Relaxed structures: Ba4SrSn3O12

One point defect at a time was put into Ba4SrSn3O12: O vacancy (next to 2 Sn); Ba vacancy; Sn interstitial. The perfect cell has 40 atoms. Its lattice was held, and the atoms relaxed.

Ba4SrSn3O12 (Im-3m), relaxed in PBEsol:
{"group": "Im-3m", "cell": {"a": 8.51}, "sites": [["Ba", "8c", 0.25, 0.25, 0.25], ["O", "12d", 0, 0.25, 0.5], ["O", "12e", 0, 0, 0.2701], ["Sn", "6b", 0, 0, 0.5], ["Sr", "2a", 0, 0, 0]]}

A neutral O vacancy (next to 2 Sn) in Ba4SrSn3O12 (Im-3m), 40-atom cell, relaxed in PBEsol:
{"group": "P-4m2", "cell": {"a": 8.51, "c": 8.51}, "sites": [["Ba", "4h", 0.2442, 0.2442, 0], ["Ba", "4i", 0.2377, 0.2377, 0.5], ["O", "1a", 0, 0, 0], ["O", "1c", 0.5, 0.5, 0.5], ["O", "1d", 0, 0, 0.5], ["O", "2g", 0, 0.5, 0.5127], ["O", "2g", 0, 0.5, 0.9727], ["O", "4j", 0, 0.2307, 0.2597], ["O", "4j", 0, 0.2494, 0.7436], ["O", "4k", 0.2538, 0.5, 0.7434], ["O", "4k", 0.2824, 0.5, 0.1876], ["Sn", "2e", 0, 0, 0.2491], ["Sn", "2f", 0.5, 0.5, 0.2644], ["Sn", "2g", 0, 0.5, 0.7436], ["Sr", "2g", 0, 0.5, 0.2416]]}

A neutral Ba vacancy in Ba4SrSn3O12 (Im-3m), 40-atom cell, relaxed in PBEsol:
{"group": "R-3m", "cell": {"a": 12.035, "c": 14.74}, "sites": [["Ba", "3b", 0, 0, 0.5], ["Ba", "9d", 0, 0.5, 0.5], ["Ba", "9e", 0, 0.5, 0], ["O", "18f", 0, 0.2625, 0], ["O", "18g", 0, 0.2424, 0.5], ["O", "18h", 0.0884, 0.1768, 0.662], ["O", "18h", 0.0988, 0.1976, 0.1707], ["Sn", "18h", 0.0003, 0.5001, 0.2535], ["Sr", "6c", 0, 0, 0.2393]]}

A neutral Sn interstitial in Ba4SrSn3O12 (Im-3m), 40-atom cell, relaxed in PBEsol:
{"group": "Amm2", "cell": {"a": 8.51, "b": 12.035, "c": 12.035}, "sites": [["Ba", "4c", 0.2487, 0, 0.7706], ["Ba", "4c", 0.3103, 0, 0.2198], ["Ba", "8f", 0.2661, 0.2473, 0.4866], ["O", "4c", 0.2039, 0, 0.4552], ["O", "4c", 0.2692, 0, 0.994], ["O", "4d", 0, 0.1039, 0.1872], ["O", "4d", 0, 0.1265, 0.8738], ["O", "4d", 0, 0.1301, 0.6354], ["O", "4d", 0, 0.1505, 0.4007], ["O", "4e", 0.5, 0.1235, 0.8645], ["O", "4e", 0.5, 0.1265, 0.111], ["O", "4e", 0.5, 0.1341, 0.3509], ["O", "4e", 0.5, 0.138, 0.617], ["O", "8f", 0.2477, 0.2469, 0.7467], ["Sn", "2a", 0, 0, 0.3247], ["Sn", "2a", 0, 0, 0.5423], ["Sn", "2b", 0.5, 0, 0.9844], ["Sn", "4d", 0, 0.244, 0.7609], ["Sn", "4e", 0.5, 0.2444, 0.7395], ["Sr", "2a", 0, 0, 0.0143], ["Sr", "2b", 0.5, 0, 0.4896]]}
